Relaxed structures from a DFT study of Y on C's site in SiC (F-43m); Y relaxed off the site

They can include metastable forms, forms that only their symmetry keeps from distorting, and reference structures, such as a clean host or a free molecule. Many lattices were held, and may come from another functional.

A supercell with the defect (31 C, 32 Si and 1 Y atoms, charge +3), relaxed in r2SCAN:
64
Lattice="0 8.7081 0 -8.7081 0 0 0 0 8.7081" pbc="T T T"
Si -0.012 4.379 -0.001
Si -6.542 6.54 0.018
Y -6.645 1.091 1.089
C -3.237 1.091 1.088
C -5.398 3.278 1.077
C -1.136 3.3 1.055
C -7.618 5.445 1.088
C -3.252 5.445 1.088
C -5.398 7.611 1.099
C -1.136 7.589 1.121
Si -4.264 2.19 2.187
Si -0.224 2.201 2.198
Si -6.542 4.349 2.159
Si -2.182 4.37 2.181
Si -4.3 6.477 2.204
Si -0.012 6.511 2.177
Si -2.198 8.681 2.206
Si -6.052 8.122 2.765
C -7.628 3.192 3.189
C -5.398 1.079 3.276
C -1.136 1.057 3.298
C -3.252 3.278 3.276
C -5.456 5.412 3.267
C -1.089 5.433 3.261
C -7.672 7.568 3.319
C -3.253 7.596 3.291
Si -6.542 2.161 4.347
Si -0.028 4.331 4.329
Si -0.012 0.002 4.376
Si -2.182 2.184 4.368
Si -4.344 4.356 4.353
Si -6.542 6.465 4.422
Si -2.16 6.518 4.369
Si -4.3 8.683 4.409
C -7.618 1.091 5.442
C -3.252 1.091 5.442
C -5.456 3.27 5.409
C -1.089 3.264 5.43
C -7.666 5.445 5.442
C -3.266 5.445 5.442
C -5.456 7.62 5.475
C -1.089 7.626 5.454
Si -6.542 0.02 6.538
Si -4.3 2.207 6.475
Si -0.012 2.179 6.508
Si -6.542 4.424 6.462
Si -2.16 4.372 6.515
Si -4.344 6.534 6.531
Si -2.182 8.706 6.516
Si -0.028 6.558 6.556
C -5.398 1.102 7.609
C -1.136 1.124 7.587
C -7.673 3.321 7.565
C -3.253 3.294 7.593
C -5.456 5.478 7.617
C -1.089 5.456 7.623
C -3.252 7.611 7.609
C -7.628 7.697 7.695
Si -6.052 2.767 8.12
Si -2.198 2.209 8.678
Si -4.3 4.412 8.68
Si -2.182 6.519 8.703
Si -4.264 8.7 8.697
Si -0.224 8.689 8.686

A supercell with the defect (107 C, 108 Si and 1 Y atoms, charge +3), relaxed in r2SCAN:
216
Lattice="0 13.0622 0 -13.0622 0 0 0 0 13.0622" pbc="T T T"
Si -8.707 8.705 -0.001
Si -0.003 8.708 0.003
Si -10.889 10.878 0.027
Si -6.512 10.87 0
Si -2.212 10.86 0.001
Y -10.983 1.083 1.094
C -7.575 1.089 1.089
C -3.278 1.088 1.089
C -9.736 3.284 1.065
C -5.437 3.275 1.088
C -1.146 3.296 1.051
C -11.974 5.439 1.074
C -7.595 5.469 1.092
C -3.277 5.457 1.081
C -9.798 7.62 1.089
C -5.436 7.619 1.088
C -1.088 7.62 1.089
C -11.973 9.801 1.103
C -7.594 9.769 1.086
C -3.277 9.783 1.096
C -1.146 11.943 1.127
C -9.734 11.953 1.112
C -5.438 11.964 1.089
Si -10.889 4.361 2.15
Si -8.604 2.186 2.185
Si -4.359 2.182 2.181
Si -0.228 2.193 2.192
Si -6.512 4.369 2.177
Si -2.212 4.379 2.176
Si -8.707 6.535 2.178
Si -4.355 6.536 2.179
Si -0.004 6.532 2.174
Si -10.886 8.693 2.184
Si -6.515 8.686 2.186
Si -2.184 8.697 2.182
Si -8.626 10.819 2.208
Si -4.362 10.866 2.187
Si -0.022 10.853 2.188
Si -6.494 13.048 2.192
Si -2.236 13.04 2.2
Si -10.424 12.48 2.759
C -11.971 3.178 3.178
C -9.734 1.066 3.286
C -5.438 1.088 3.275
C -1.146 1.051 3.297
C -7.604 3.277 3.277
C -3.27 3.266 3.266
C -9.803 5.425 3.252
C -5.439 5.445 3.269
C -1.088 5.432 3.254
C -11.977 7.613 3.267
C -7.619 7.61 3.27
C -3.264 7.611 3.269
C -9.79 9.772 3.282
C -5.441 9.778 3.275
C -1.099 9.784 3.276
C -12.022 11.89 3.35
C -7.578 11.957 3.283
C -3.292 11.955 3.284
Si -0.019 4.334 4.334
Si -10.887 6.523 4.349
Si -10.889 2.15 4.361
Si -6.512 2.177 4.369
Si -2.212 2.176 4.379
Si -8.711 4.356 4.356
Si -4.356 4.358 4.358
Si -6.528 6.527 4.359
Si -2.18 6.525 4.356
Si -8.694 8.684 4.374
Si -4.349 8.696 4.363
Si -0.013 8.688 4.362
Si -6.505 10.86 4.38
Si -2.189 10.873 4.366
Si -8.626 13.032 4.42
Si -4.362 13.053 4.373
Si -0.022 13.052 4.386
Si -10.891 10.783 4.456
C -11.973 1.074 5.439
C -9.803 3.252 5.425
C -5.439 3.268 5.445
C -1.088 3.253 5.433
C -11.976 5.419 5.419
C -7.623 5.439 5.439
C -3.265 5.439 5.44
C -9.801 7.608 5.446
C -5.442 7.613 5.446
C -1.094 7.609 5.444
C -7.594 1.092 5.47
C -3.277 1.081 5.457
C -11.996 9.751 5.489
C -7.616 9.786 5.454
C -3.267 9.788 5.452
C -9.79 11.957 5.468
C -5.441 11.965 5.461
C -1.099 11.963 5.455
Si -8.707 2.178 6.535
Si -4.356 2.179 6.536
Si -0.003 2.174 6.532
Si -10.887 4.349 6.523
Si -6.528 4.36 6.527
Si -2.18 4.356 6.525
Si -8.704 6.53 6.53
Si -4.351 6.531 6.531
Si -0.007 6.524 6.523
Si -6.524 8.7 6.539
Si -2.18 8.703 6.537
Si -4.349 10.876 6.544
Si -10.886 13.055 6.546
Si -2.184 13.057 6.542
Si -10.884 8.686 6.553
Si -8.694 10.866 6.555
Si -0.013 10.878 6.551
Si -6.515 13.053 6.554
C -9.798 1.089 7.62
C -5.436 1.089 7.62
C -1.088 1.088 7.62
C -11.977 3.266 7.613
C -7.619 3.27 7.61
C -3.264 3.269 7.611
C -9.801 5.446 7.608
C -5.442 5.446 7.614
C -1.094 5.444 7.609
C -11.98 7.62 7.62
C -7.622 7.62 7.62
C -3.267 7.62 7.62
C -9.801 9.793 7.631
C -5.442 9.794 7.626
C -1.094 9.795 7.63
C -11.977 11.973 7.627
C -7.619 11.969 7.63
C -3.264 11.971 7.629
Si -8.707 0 8.705
Si -0.004 0.003 8.708
Si -10.886 2.185 8.693
Si -6.516 2.187 8.686
Si -2.184 2.182 8.697
Si -8.694 4.374 8.684
Si -4.349 4.363 8.695
Si -0.012 4.362 8.688
Si -6.524 6.54 8.7
Si -2.179 6.537 8.702
Si -10.884 6.554 8.686
Si -8.704 8.71 8.71
Si -4.351 8.709 8.709
Si -0.007 8.716 8.716
Si -10.887 10.89 8.717
Si -6.528 10.88 8.712
Si -2.18 10.883 8.714
Si -4.355 13.061 8.703
C -11.974 1.103 9.801
C -7.595 1.086 9.771
C -3.277 1.096 9.783
C -9.79 3.282 9.773
C -5.441 3.274 9.779
C -1.099 3.276 9.784
C -11.995 5.489 9.75
C -7.616 5.454 9.786
C -3.267 5.451 9.788
C -9.801 7.631 9.794
C -5.442 7.626 9.794
C -1.094 7.63 9.796
C -11.976 9.82 9.821
C -7.623 9.8 9.801
C -3.265 9.8 9.8
C -9.803 11.987 9.814
C -5.439 11.971 9.794
C -1.088 11.986 9.807
Si -8.627 2.208 10.82
Si -10.891 4.457 10.783
Si -10.889 0.027 10.878
Si -6.512 0.001 10.87
Si -2.212 0.001 10.86
Si -4.362 2.187 10.866
Si -0.023 2.188 10.852
Si -6.506 4.38 10.86
Si -2.188 4.367 10.873
Si -4.349 6.544 10.876
Si -8.694 6.555 10.865
Si -0.012 6.551 10.877
Si -10.887 8.717 10.89
Si -6.528 8.713 10.88
Si -2.18 8.715 10.883
Si -8.711 10.884 10.883
Si -4.356 10.882 10.881
Si -0.019 10.905 10.905
C -1.146 1.126 11.943
C -12.023 3.352 11.887
C -9.736 1.112 11.955
C -5.437 1.089 11.964
C -7.579 3.282 11.957
C -3.291 3.284 11.955
C -9.79 5.466 11.958
C -5.441 5.461 11.965
C -1.099 5.456 11.963
C -11.977 7.626 11.973
C -7.619 7.63 11.97
C -3.264 7.629 11.971
C -9.803 9.814 11.987
C -5.439 9.794 11.971
C -1.088 9.807 11.987
C -7.604 11.962 11.962
C -3.27 11.973 11.973
C -11.971 12.061 12.061
Si -10.435 2.753 12.487
Si -6.494 2.192 13.048
Si -2.236 2.2 13.04
Si -8.627 4.419 13.032
Si -0.228 13.047 13.046
Si -4.362 4.373 13.052
Si -0.023 4.387 13.051
Si -10.886 6.546 13.055
Si -2.184 6.543 13.057
Si -6.516 6.554 13.053
Si -4.356 8.704 13.06
Si -8.604 13.054 13.054
Si -4.359 13.058 13.058

A supercell with the defect (31 C, 32 Si and 1 Y atoms, charge +3), relaxed in HSE06 with r2SCAN's correction to the forces for the k-mesh:
64
Lattice="0 8.6873 0 -8.6873 0 0 0 0 8.6873" pbc="T T T"
Si -6.523 6.525 0.018
Y -6.611 1.085 1.087
C -3.227 1.085 1.087
C -5.381 3.267 1.069
C -1.131 3.288 1.052
C -7.598 5.429 1.087
C -3.239 5.429 1.087
C -5.381 7.59 1.104
C -1.131 7.569 1.122
Si -4.25 2.183 2.181
Si -0.221 2.185 2.183
Si -6.523 4.336 2.152
Si -2.172 4.357 2.175
Si -4.283 6.458 2.196
Si -0.009 6.493 2.172
Si -2.192 8.657 2.202
Si -6.044 8.107 2.752
C -7.608 3.174 3.176
C -1.131 1.05 3.29
C -5.381 1.067 3.269
C -3.244 3.267 3.269
C -5.444 5.4 3.261
C -1.085 5.416 3.254
C -7.651 7.542 3.318
C -3.249 7.573 3.286
Si -6.523 2.153 4.334
Si -4.333 4.345 4.343
Si -0.024 4.315 4.314
Si -0.009 0 4.366
Si -2.172 2.177 4.355
Si -6.53 6.444 4.415
Si -2.151 6.5 4.359
Si -4.283 8.663 4.401
C -7.598 1.085 5.431
C -3.239 1.085 5.431
C -5.444 3.259 5.401
C -1.085 3.253 5.418
C -7.653 5.429 5.431
C -3.258 5.429 5.431
C -1.085 7.605 5.443
C -5.444 7.598 5.46
Si -6.53 4.417 6.442
Si -6.523 0.02 6.523
Si -4.283 2.198 6.456
Si -0.009 2.174 6.491
Si -2.151 4.361 6.498
Si -4.333 6.516 6.514
Si -0.024 6.546 6.544
Si -2.172 8.684 6.502
C -7.651 3.316 7.544
C -5.381 1.103 7.592
C -1.131 1.12 7.571
C -3.249 3.284 7.575
C -1.085 5.442 7.607
C -5.444 5.458 7.6
C -3.244 7.59 7.592
C -7.608 7.683 7.685
Si -6.044 2.754 8.105
Si -2.192 2.204 8.655
Si -4.283 4.403 8.661
Si -0.009 4.368 8.685
Si -2.172 6.504 8.682
Si -4.25 8.678 8.676
Si -0.221 8.676 8.674

A supercell with the defect (31 C, 32 Si and 1 Y atoms, charge +3), relaxed in PBEsol with r2SCAN's correction to the forces for the k-mesh:
64
Lattice="0 8.7165 0 -8.7165 0 0 0 0 8.7165" pbc="T T T"
Si -0.009 4.381 0
Si -6.546 6.548 0.018
Y -6.635 1.092 1.088
C -3.237 1.089 1.091
C -5.402 3.275 1.081
C -1.136 3.3 1.056
C -7.624 5.447 1.091
C -3.249 5.447 1.091
C -5.404 7.62 1.103
C -1.136 7.594 1.126
Si -4.265 2.191 2.189
Si -0.217 2.195 2.194
Si -6.545 4.35 2.16
Si -2.179 4.371 2.185
Si -4.297 6.479 2.203
Si -0.01 6.516 2.179
Si -2.199 8.687 2.209
Si -6.051 8.12 2.776
C -7.636 3.189 3.191
C -5.404 1.077 3.277
C -1.136 1.054 3.303
C -3.254 3.279 3.282
C -5.464 5.419 3.272
C -1.089 5.435 3.266
C -7.682 7.573 3.324
C -3.261 7.6 3.297
Si -6.546 2.162 4.348
Si -0.026 4.329 4.328
Si -0.01 0.001 4.381
Si -2.178 2.186 4.37
Si -4.347 4.36 4.358
Si -6.551 6.466 4.431
Si -2.159 6.523 4.374
Si -4.297 8.694 4.417
C -7.624 1.089 5.449
C -3.249 1.089 5.45
C -5.464 3.27 5.418
C -1.089 3.263 5.438
C -3.269 5.447 5.449
C -7.684 5.446 5.45
C -5.464 7.625 5.478
C -1.089 7.63 5.461
Si -6.545 0.02 6.546
Si -4.299 2.206 6.478
Si -0.009 2.18 6.515
Si -6.549 4.43 6.466
Si -2.158 4.375 6.521
Si -4.347 6.538 6.536
Si -2.179 8.711 6.525
Si -0.026 6.568 6.567
C -5.402 1.099 7.622
C -1.136 1.124 7.597
C -7.68 3.319 7.578
C -3.26 3.295 7.602
C -5.464 5.478 7.627
C -1.089 5.458 7.633
C -3.254 7.614 7.617
C -7.636 7.705 7.707
Si -6.043 2.78 8.116
Si -2.199 2.21 8.686
Si -4.299 4.419 8.69
Si -2.178 6.527 8.71
Si -4.265 8.707 8.706
Si -0.216 8.702 8.701
